InGaAl2Sb4 (Cm)

InGaAl2Sb4 was derived from InGaAl2P4 (Cm; itself made from AlP by substitution) by replacing P by Sb.

How was it computed?
PBE: plane-wave DFT (VASP), gave the structure
HSE06@PBE: hybrid DFT (GPAW), at the PBE geometry
PET-MAD-S 1.6: machine-learned potential, relaxed for itself
SCAN: meta-GGA DFT (VASP), at the PBE geometry

Computing times, on virtual CPUs of a shared server
Method | k-points | One run
PBE (VASP) | 7×7×4 | not given
SCAN (VASP) | 7×7×4 | not given
HSE06@PBE (GPAW) | 4×4×2 | 7 min on 6 CPUs
PET-MAD-S 1.6 | n/a | under 1 s on 1 CPU
One run is the wall time to compute the 8-atom cell from scratch, at fixed geometry with those k-points, plus any analysis of its bands, orbitals and charges, which differs between methods.

Where are the atoms?
The crystal is monoclinic, Cm (No. 8), with a = 14.838 Å, b = 4.472 Å, c = 7.748 Å, β = 100.0°. Its sites are Al 2a (0.4998, 0, 0.499), 2a (0.2480, 0, 0.746); Sb 2a (0.4321, 0, 0.797), 2a (0.9362, 0, 0.325), 2a (0.1961, 0, 0.066), 2a (0.6853, 0, 0.562); Ga 2a (0.7518, 0, 0.255); In 2a (0.0007, 0, 0.001). Al has 4 Sb at 2.67 to 2.73 Å; In has 4 Sb at 2.82 to 2.85 Å; Ga has 4 Sb at 2.70 to 2.73 Å.

What is known of its stability?
At 0 K, PET-MAD-S 1.6 finds no imaginary vibration in a supercell of 64 atoms.

What does the calculation predict?
Property | Method and value
Band gap (eV) | PBE gives 0.18, HSE06@PBE gives 0.74, SCAN gives 0.30
Formation energy (eV/atom) | PBE gives −0.145, PET-MAD-S 1.6 gives −0.238
Volume per atom (Å³) | PBE gives 31.65, PET-MAD-S 1.6 gives 30.67
Bulk modulus (GPa) | PET-MAD-S 1.6 gives 47

The PBE gap is so narrow that the bands may be crossed or inverted.